Relaxed structures: AgAlTe2

In AgAlTe2, one Te atom in 16 was replaced by P, S or Ge. All runs used one cell of 32 atoms, in which the atoms and the lattice relaxed.

P substituting for Te in AgAlTe2 (I-42d), 1 in 16, relaxed in r2SCAN:
32
Lattice="6.311 -6.3633 -0.0052 -6.311 -6.3633 0.0052 0.0099 6.3633 -11.9561" pbc="T T T"
Al 3.141 -3.173 -11.952
Al -3.122 -3.148 -11.882
Ag -0.009 0.01 -11.909
Te -1.632 -4.728 -10.36
Te -4.624 -1.561 -10.425
Te 1.69 -1.61 -10.409
Te -1.779 1.568 -10.428
Ag -0.054 3.19 -8.975
Al 3.179 -0.003 -8.945
Al -3.296 0.09 -8.823
Ag 0.253 -3.367 -8.662
P 1.584 -5.041 -7.474
Te -1.554 -1.46 -7.541
Te 1.584 1.482 -7.474
Te 4.722 -1.46 -7.407
Ag 2.914 -3.367 -6.286
Al 0.153 -6.274 -6.119
Ag -3.089 -3.173 -5.968
Al -0.012 -0.003 -6.003
Te 4.8 -4.728 -4.588
Te 1.48 -7.925 -4.517
Te -1.364 -4.795 -4.515
Te 1.478 -1.61 -4.539
Al -0.021 -9.512 -3.061
Ag -3.134 -6.353 -3.034
Ag 3.174 -6.323 -2.99
Al 0.027 -3.173 -2.995
Te -1.577 -8.078 -1.493
Te -4.747 -4.625 -1.549
Te -1.577 -1.715 -1.493
Te 1.594 -4.625 -1.437
Ag -0.016 -12.686 -0.002

P substituting for Te in AgAlTe2 (I-42d), 1 in 16, relaxed in PBEsol:
32
Lattice="6.2299 -6.2609 -0.003 -6.2299 -6.2609 0.003 0.0057 6.2609 -11.9705" pbc="T T T"
Ag -0.005 -6.223 -11.968
Al 3.103 -3.126 -11.963
Al -3.092 -3.102 -11.899
Ag -0.014 0.004 -11.924
Te -1.584 -4.655 -10.38
Te 1.628 -1.588 -10.423
Te -4.597 -1.53 -10.433
Te -1.717 1.538 -10.434
Al 3.137 -0.009 -8.955
Ag -0.051 3.141 -8.982
Al -3.259 0.1 -8.819
Ag 0.233 -3.303 -8.722
Te -1.533 -1.479 -7.554
P 1.561 -4.896 -7.482
Te 1.561 1.494 -7.482
Te 4.655 -1.479 -7.411
Ag 2.889 -3.303 -6.243
Al 0.151 -6.16 -6.142
Ag -3.057 -3.12 -5.98
Al -0.015 -0.009 -6.01
Te 4.706 -4.655 -4.584
Te 1.489 -7.791 -4.528
Te -1.391 -4.723 -4.527
Te 1.494 -1.588 -4.542
Al -0.016 -9.363 -3.063
Ag -3.094 -6.257 -3.037
Ag 3.127 -6.223 -2.996
Al 0.019 -3.126 -3.001
Te -1.557 -7.916 -1.496
Te -4.681 -4.591 -1.549
Te -1.557 -1.647 -1.496
Te 1.567 -4.591 -1.442

S substituting for Te in AgAlTe2 (I-42d), 1 in 16, relaxed in r2SCAN:
32
Lattice="6.3245 -6.3606 0.0234 -6.3245 -6.3606 -0.0234 -0.0451 6.3606 -11.9513" pbc="T T T"
Al -3.19 -3.128 -11.905
Ag -0.083 0.01 -11.85
Te -1.719 -4.733 -10.416
Te 1.644 -1.622 -10.385
Te -4.695 -1.546 -10.434
Te -1.871 1.591 -10.394
Ag -0.075 3.157 -8.961
Al 3.144 -0.004 -8.948
Ag 0.121 -3.345 -8.778
Al -3.342 0.054 -8.838
S 1.553 -5.108 -7.464
Te -1.613 -1.433 -7.508
Te 1.553 1.463 -7.464
Te 4.719 -1.433 -7.42
Al 0.123 -6.307 -6.112
Ag 2.985 -3.345 -6.149
Ag -3.144 -3.203 -5.989
Al -0.038 -0.004 -5.979
Te -1.348 -4.77 -4.557
Te 1.476 -7.906 -4.517
Te 4.825 -4.733 -4.511
Te 1.461 -1.622 -4.542
Ag -3.136 -6.35 -3.101
Al -0.029 -9.488 -3.046
Al 0.023 -3.176 -2.981
Ag 3.145 -6.314 -2.94
Te -4.742 -4.611 -1.601
Te -1.587 -8.042 -1.5
Te -1.587 -1.719 -1.5
Te 1.569 -4.611 -1.399
Ag 0.006 -12.674 -0.036
Al 3.128 -9.536 0.005

S substituting for Te in AgAlTe2 (I-42d), 1 in 16, relaxed in PBEsol:
32
Lattice="6.2358 -6.2611 0.0219 -6.2358 -6.2611 -0.0219 -0.0416 6.2611 -11.9638" pbc="T T T"
Al -3.142 -3.079 -11.913
Ag -0.078 0 -11.862
Te -1.656 -4.661 -10.423
Te 1.583 -1.609 -10.395
Te -4.662 -1.513 -10.444
Te -1.796 1.569 -10.409
Al 3.097 -0.009 -8.96
Ag -0.07 3.121 -8.965
Ag 0.129 -3.31 -8.784
Al -3.284 0.061 -8.85
S 1.533 -4.977 -7.472
Te -1.575 -1.454 -7.526
Te 1.533 1.479 -7.472
Te 4.641 -1.454 -7.418
Ag 2.937 -3.31 -6.16
Al 0.114 -6.2 -6.116
Ag -3.1 -3.14 -6.001
Al -0.031 -0.009 -5.984
Te -1.374 -4.692 -4.557
Te 1.492 -7.774 -4.522
Te 4.722 -4.661 -4.521
Te 1.483 -1.609 -4.549
Al -0.028 -9.34 -3.052
Ag -3.092 -6.261 -3.103
Al 0.021 -3.125 -2.98
Ag 3.099 -6.206 -2.946
Te -4.671 -4.578 -1.608
Te -1.564 -7.883 -1.501
Te -1.564 -1.645 -1.501
Te 1.543 -4.578 -1.393
Ag 0.008 -12.467 -0.034
Al 3.087 -9.386 0

Ge substituting for Te in AgAlTe2 (I-42d), 1 in 16, relaxed in r2SCAN:
32
Lattice="6.2167 -6.462 -0.1028 -6.2167 -6.462 0.1028 0.198 6.462 -12.0146" pbc="T T T"
Ag 6.339 0.037 -12.079
Al -2.768 -3.236 -11.862
Te 1.888 -1.558 -10.559
Te -4.373 -1.696 -10.478
Te -1.557 1.59 -10.521
Te -1.265 -4.767 -10.222
Al -3.025 -0.008 -8.99
Al 3.324 0.036 -9.031
Ag 0.099 3.251 -9.004
Ag 0.664 -3.21 -8.589
Ge 1.678 -5.278 -7.535
Te -1.406 -1.518 -7.546
Te 4.762 -1.518 -7.524
Te 1.678 1.461 -7.535
Ag 2.692 -3.21 -6.481
Al 0.164 -6.47 -5.977
Ag -2.96 -3.211 -5.963
Al 0.031 0.036 -6.039
Te 4.621 -4.767 -4.847
Te 1.512 -8.158 -4.489
Te 1.468 -1.558 -4.51
Te -1.304 -4.872 -4.446
Al -0.093 -9.698 -3.105
Ag 3.233 -6.425 -3.094
Al 0.103 -3.221 -2.973
Ag -3.06 -6.374 -2.91
Te -1.529 -8.222 -1.476
Te -4.759 -4.721 -1.465
Te 1.701 -4.721 -1.487
Te -1.529 -1.792 -1.476
Al 3.055 -9.683 -0.082
Ag 0.001 -6.374 -0.042

Ge substituting for Te in AgAlTe2 (I-42d), 1 in 16, relaxed in PBEsol:
32
Lattice="6.1233 -6.3793 -0.1135 -6.1233 -6.3793 0.1135 0.2161 6.3793 -11.9912" pbc="T T T"
Ag 6.277 0.035 -12.05
Al -2.677 -3.201 -11.817
Te 1.858 -1.528 -10.537
Te -1.481 1.562 -10.512
Te -4.32 -1.694 -10.447
Te -1.151 -4.707 -10.174
Al -2.97 -0.003 -8.972
Al 3.309 0.04 -9.006
Ag 0.105 3.2 -8.99
Ag 0.677 -3.135 -8.596
Ge 1.666 -5.18 -7.523
Te -1.377 -1.548 -7.537
Te 4.709 -1.548 -7.508
Te 1.666 1.474 -7.523
Ag 2.655 -3.135 -6.45
Al 0.178 -6.383 -5.96
Al 0.022 0.04 -6.039
Ag -2.897 -3.179 -5.942
Te 4.483 -4.707 -4.872
Te 1.529 -8.073 -4.486
Te 1.473 -1.528 -4.508
Te -1.31 -4.817 -4.42
Al -0.115 -9.58 -3.115
Ag 3.178 -6.345 -3.11
Al 0.112 -3.176 -2.958
Ag -3.025 -6.292 -2.893
Te -1.504 -8.08 -1.471
Te -4.705 -4.695 -1.456
Te 1.698 -4.695 -1.485
Te -1.504 -1.722 -1.471
Al 3.004 -9.555 -0.097
Ag 0.017 -6.292 -0.048
